Computed properties of Ti2TaRuAl8 (Amm2)

The starting structure is that of TiAl2 (Cmmm), with 1/4 of the Ti replaced by Ta and 1/4 of the Ti replaced by Ru in one ordered arrangement.

Method
PBE: plane-wave DFT (VASP), gave the structure
PET-OMat-S: machine-learned potential, relaxed for itself
revTPSS: meta-GGA DFT (VASP), relaxed for itself

Computing times, on virtual CPUs of a shared server
Method | k-points | One run
PBE (VASP) | 5×9×9 | 5.5 min on 2 CPUs
revTPSS (VASP) | 5×9×9 | 2.3 min on 16 CPUs
PET-OMat-S | n/a | under 1 s on 1 CPU
One run is the wall time to compute the 12-atom cell from scratch, at fixed geometry with those k-points, plus any analysis of its bands, orbitals and charges, which differs between methods.

The density of states is a broadened average over interpolated bands, and can be 20% or more from the value at the Fermi level itself.

Structure
data_Ti2TaRuAl8
_symmetry_space_group_name_H-M 'Amm2'
_symmetry_Int_Tables_number 38
_cell_length_a 7.795
_cell_length_b 3.984
_cell_length_c 12.127
_cell_angle_alpha 90
_cell_angle_beta 90
_cell_angle_gamma 90
loop_
_atom_site_label
_atom_site_fract_x
_atom_site_fract_y
_atom_site_fract_z
Al1 0 0 0.5014
Al2 0.2487 0 0.0031
Al3 0.2625 0 0.6756
Al4 0.2546 0 0.3236
Al5 0.5 0 0.507
Ti1 0 0 0.8408
Ti2 0 0 0.1569
Ru1 0.5 0 0.1383
Ta1 0.5 0 0.8511

Stability
At 0 K, PET-OMat-S finds no imaginary vibration in a supercell of 48 atoms.

Properties
Property | Method and value
Formation energy (eV/atom) | PBE gives −0.361, PET-OMat-S gives −0.362
Volume per atom (Å³) | PBE gives 15.69, PET-OMat-S gives 15.65, revTPSS gives 15.31
Bulk modulus (GPa) | PET-OMat-S gives 118
Density of states within 0.4 eV of E_F (states/eV per atom) | PBE gives 0.52, revTPSS gives 0.50

It has no band gap in PBE, and the states at the Fermi level are mainly Ti d and Ru d.